Relaxed structures: MgZnO2

Biaxial strain was applied to MgZnO2 in the (0001) plane. Positive strain is tensile. The atoms and the rest of the lattice relaxed, so that the only stress is the imposed one.

MgZnO2 (P3m1), +1.2% biaxial strain in the (0001) plane, relaxed in PBE (GPAW):
{"group": "P3m1", "cell": {"a": 3.337, "c": 10.294}, "sites": [["Mg", "1a", 0, 0, 0.2548], ["Mg", "1c", "2/3", "1/3", 0.504], ["O", "1a", 0, 0, 0.0593], ["O", "1a", 0, 0, 0.5542], ["O", "1c", "2/3", "1/3", 0.3093], ["O", "1c", "2/3", "1/3", 0.8055], ["Zn", "1a", 0, 0, 0.75], ["Zn", "1c", "2/3", "1/3", 0.0022]]}

MgZnO2 (P3m1), +2.4% biaxial strain in the (0001) plane, relaxed in PBE (GPAW):
{"group": "P3m1", "cell": {"a": 3.376, "c": 10.137}, "sites": [["Mg", "1a", 0, 0, 0.2567], ["Mg", "1c", "2/3", "1/3", 0.5059], ["O", "1a", 0, 0, 0.0575], ["O", "1a", 0, 0, 0.5524], ["O", "1c", "2/3", "1/3", 0.3079], ["O", "1c", "2/3", "1/3", 0.8033], ["Zn", "1a", 0, 0, 0.7518], ["Zn", "1c", "2/3", "1/3", 0.0039]]}

MgZnO2 (P3m1), +3.6% biaxial strain in the (0001) plane, relaxed in PBE (GPAW):
{"group": "P3m1", "cell": {"a": 3.416, "c": 9.939}, "sites": [["Mg", "1a", 0, 0, 0.2592], ["Mg", "1c", "2/3", "1/3", 0.5084], ["O", "1a", 0, 0, 0.0552], ["O", "1a", 0, 0, 0.5499], ["O", "1c", "2/3", "1/3", 0.306], ["O", "1c", "2/3", "1/3", 0.8005], ["Zn", "1a", 0, 0, 0.7539], ["Zn", "1c", "2/3", "1/3", 0.0063]]}

MgZnO2 (P3m1), +3.6% biaxial strain in the (0001) plane, other dimensions held, relaxed in PBE (GPAW):
{"group": "P3m1", "cell": {"a": 3.416, "c": 10.429}, "sites": [["Mg", "1a", 0, 0, 0.2548], ["Mg", "1c", "2/3", "1/3", 0.5046], ["O", "1a", 0, 0, 0.0586], ["O", "1a", 0, 0, 0.5547], ["O", "1c", "2/3", "1/3", 0.3094], ["O", "1c", "2/3", "1/3", 0.8051], ["Zn", "1a", 0, 0, 0.7504], ["Zn", "1c", "2/3", "1/3", 0.0019]]}
